Crystal record: NbAg7 (Fm-3m)

NbAg7 was built from CrCu7 (Fm-3m) by replacing Cr by Nb, then replacing Cu by Ag.

How was it computed?
We optimised the atoms and lattice with plane-wave r2SCAN in our DFT code, keeping the symmetry. For comparison we relaxed it with the hybrid HSE06 (our DFT code), PBEsol (our DFT code) and the machine-learned potential PET-OMat-S.

Computing times, on virtual CPUs of a shared AMD EPYC server
Method | k-points | One run
r2SCAN (our DFT code) | 8×8×8 | 31 s on 1 CPU
r2SCAN (GPAW) | 8×8×8 | not given
PBEsol (our DFT code) | 8×8×8 | 21 s on 1 CPU
SCAN (GPAW) | 8×8×8 | not given
HISS (our DFT code) | 7×7×7 | 37 s on 8 CPUs
HSE06 (our DFT code) | 7×7×7 | 40 s on 8 CPUs
PET-OMat-S | n/a | under 1 s on 1 CPU
One run is the wall time to compute the 8-atom cell from scratch, at fixed geometry with those k-points, plus any analysis of its bands, orbitals and charges, which differs between methods.

HSE06 tends to make a metal's bands too wide and its moments too large, so a GGA is often nearer to measurement. The density of states is a broadened average over interpolated bands, and can be 20% or more from the value at the Fermi level itself. A review of the runs doubts the density of states, as a missing or small moment may come from starting with too little spin, or none.

Where are the atoms?
The crystal is cubic (Fm-3m). Its primitive cell in POSCAR format:
NbAg7
1.0
0 4.1221 4.1221
4.1221 0 4.1221
4.1221 4.1221 0
Nb Ag
1 7
Direct
0 0 0
0.5 0.5 0.5
0.5 0 0
0.5 0 0.5
0 0.5 0.5
0 0.5 0
0.5 0.5 0
0 0 0.5

What does the calculation predict?
Property | r2SCAN | HSE06 | PBEsol | PET-OMat-S
Formation energy (eV/atom) | 0.346 | 0.393 | 0.305 | 0.270
Volume per atom (Å³) | 17.51 | 17.83 | 16.91 | 18.12
Bulk modulus (GPa) | 111 | n/a | 127 | 95
Density of states at E_F (states/eV per atom) | 1.14 | 0.94 | 1.17 | n/a
Shear modulus (GPa) | 31 | n/a | 37 | 24
Debye temperature from elasticity (K) | 227 | n/a | 245 | 202
Highest phonon at Γ (cm⁻¹) | n/a | n/a | 189 | 173

It has no band gap in r2SCAN, and the states at the Fermi level are mainly Nb d. It has none in HISS or HSE06 either.

What is known of its stability?
At 0 K, PBEsol finds no imaginary vibration at the zone centre, though the hybrid HISS in our DFT code finds almost no stiffness against one strain. In r2SCAN it is unstable against its elements.